Mo9PtTiCu (P4mm)

This crystal was modelled from Mo9PtNiCu (P4mm; itself made from Mo3Pt by substitution) by replacing Ni by Ti.

Method
PBEsol: plane-wave DFT (GPAW), gave the structure
MACE-MPA-0: machine-learned potential, relaxed for itself

Computing times, on virtual CPUs of a shared server
Method | k-points | One run
PBEsol (GPAW) | 8×8×3 | 3.2 min on 8 CPUs
MACE-MPA-0 | n/a | under 1 s on 1 CPU
One run is the wall time to compute the 12-atom cell from scratch, at fixed geometry with those k-points, plus any analysis of its bands, orbitals and charges, which differs between methods.

A machine-learned potential finds that this structure, once disturbed, distorts and gains at least 66 meV per atom. The density of states is a broadened average over interpolated bands, and can be 20% or more from the value at the Fermi level itself.

Structure
The crystal is tetragonal (P4mm). Its primitive cell in fractional coordinates:
a, b, c = 3.821, 3.821, 12.386 Å; α, β, γ = 90°, 90°, 90°
Ti 0 0 0.9991
Cu 0 0 0.6616
Mo 0 0.5 0.178
Mo 0.5 0 0.178
Mo 0.5 0.5 0.9974
Mo 0 0.5 0.5038
Mo 0.5 0 0.5038
Mo 0.5 0.5 0.3459
Mo 0 0.5 0.8175
Mo 0.5 0 0.8175
Mo 0.5 0.5 0.6587
Pt 0 0 0.3385

Properties
Property | Method and value
Formation energy (eV/atom) | PBEsol gives 0.110, MACE-MPA-0 gives 0.112
Volume per atom (Å³) | PBEsol gives 15.07, MACE-MPA-0 gives 15.55
Density of states within 0.4 eV of E_F (states/eV per atom) | PBEsol gives 0.84

It has no band gap in PBEsol, and the states at the Fermi level are mainly Mo d.

Stability
At 0 K, MACE-MPA-0 finds it unstable against strain. In PBEsol it is unstable against its elements.